Magnetic moments of Cs2Co2P2O7 (Imm2)

The starting structure is that of Cs2Al2As2O7 (Imm2), with Al replaced by Co, and As replaced by P.

Method
VASP relaxed the atoms and the lattice in PBE+U, with PBE PAW potentials (O, P, Co, Cs_sv), a 520 eV cutoff, Gaussian smearing of 0.05 eV, U = 3.32 eV on Co d and 5×5×5 k-points along the computed cell's own vectors. r2SCAN was run once at that geometry, with no U, from the same starting spins. The spins are collinear and spin–orbit coupling is left out, so no moment has an orbital part. An atom's moment is the part within a sphere round it, so the atoms' moments needn't add up to the cell's. In a test, such moments on V to Ni lay typically 0.2 to 0.4 μB from measured ordered moments. In a test, a search of spin orders like the one below ended with antiparallel spins for three in four known antiferromagnets, and with parallel ones for seven in eight ferromagnets.

Computing times, on virtual CPUs of a shared Intel Xeon server
Method | k-points | Work | Runs | Total CPU time
PBE+U (VASP) | 5×5×5 | 1 cell of 13 atoms, relaxed | 15 | 13 h
r2SCAN (VASP) | 5×5×5 | 1 cell of 13 atoms, fixed geometry | 1 | 34 min
A total includes any relaxation, mostly from another method's geometry, and further runs for band edges, spin states, other properties or references, whose cells and meshes can differ.

A machine-learned potential finds that the relaxed structure, once disturbed, distorts and gains about 8 meV per atom or more. The atoms moved far, or the cell changed much in shape, as it relaxed. So its bonds may not be those of the starting structure. The PBE+U formation energy is against the pure elements, each relaxed by the same method but with no U on Co. It includes the fitted corrections of Wang et al. (2021) that the Materials Project uses: −0.687 eV for each O and −1.638 eV for each Co. In a test on known compounds, such values lay typically 0.05 eV per atom from measured enthalpies, and over 0.18 in one case of ten. It doesn't show whether the crystal is stable against other compounds.

Results
Net spin moment of the 13-atom cell: PBE+U gives 0.00 μB, r2SCAN gives 0.00 μB
Formation energy: PBE+U gives −2.130 eV/atom
Volume: PBE+U gives 17.86 Å³ per atom

In PBE+U the state given has antiparallel spins that cancel, and a gap at the computed k-points. Its spins started with sizes of 4 μB on Co. The crystal was first relaxed from a start with parallel spins, and two other patterns of signs were then tried at that geometry. The lower lay 44 meV per atom of Co below the first state, so it was relaxed in its turn and is the one given. The first had parallel spins, with a net moment of 6.00 μB for this cell. An order that wasn't tried may lie lower. The relaxation kept the symmetry of the atoms and their starting spins. Any distortions of under 0.02 Å were then averaged out.

Structure
The crystal is orthorhombic (Imm2). Its 13-atom cell in extended XYZ format, in Å:
13
Lattice="-2.9142 4.7269 4.2135 2.9142 -4.7269 4.2135 2.9142 4.7269 -4.2135" pbc="T T T"
O 4.189 1.651 -0.338
O 0 0 1.973
O 0 6.183 1.672
O 1.639 1.651 -0.338
O -1.275 3.076 3.876
O 1.275 3.076 3.876
O 0 3.271 1.672
P 0 5.857 3.185
P 0 3.597 3.185
Co 0 7.995 0.812
Co 0 1.459 0.812
Cs 0 0 5.249
Cs 2.914 0 2.76

Spin moments in μB, in the same order of atoms:
PBE+U: −0.03 0.00 0.02 −0.03 0.03 0.03 −0.02 −0.01 0.01 2.64 −2.64 0.00 0.00
r2SCAN: −0.04 0.00 0.03 −0.04 0.04 0.04 −0.03 −0.01 0.01 2.57 −2.57 0.00 0.00